Relaxed structures: Cu2HgSnSe4

In Cu2HgSnSe4, every Cu atom was replaced by Ag or Au. Each began in the structure of Cu2HgSnSe4, and the atoms and the lattice relaxed within its symmetry.

Cu2HgSnSe4 (I-42m), relaxed in vdW-DF-C09 (SIESTA):
{"group": "I-42m", "cell": {"a": 5.88, "c": 11.368}, "sites": [["Cu", "4d", 0, 0.5, 0.25], ["Hg", "2a", 0, 0, 0], ["Se", "8i", 0.2474, 0.2474, 0.6441], ["Sn", "2b", 0, 0, 0.5]]}

Ag2HgSnSe4 (I-42m), relaxed in vdW-DF-C09 (SIESTA):
{"group": "I-42m", "cell": {"a": 6.004, "c": 12.293}, "sites": [["Ag", "4d", 0, 0.5, 0.25], ["Hg", "2a", 0, 0, 0], ["Se", "8i", 0.2451, 0.2451, 0.6275], ["Sn", "2b", 0, 0, 0.5]]}

Au2HgSnSe4 (I-42m), unstable to distortion according to a learned potential, relaxed in vdW-DF-C09 (SIESTA):
{"group": "I-42m", "cell": {"a": 6.062, "c": 12.108}, "sites": [["Au", "4d", 0, 0.5, 0.25], ["Hg", "2a", 0, 0, 0], ["Se", "8i", 0.2474, 0.2474, 0.6297], ["Sn", "2b", 0, 0, 0.5]]}
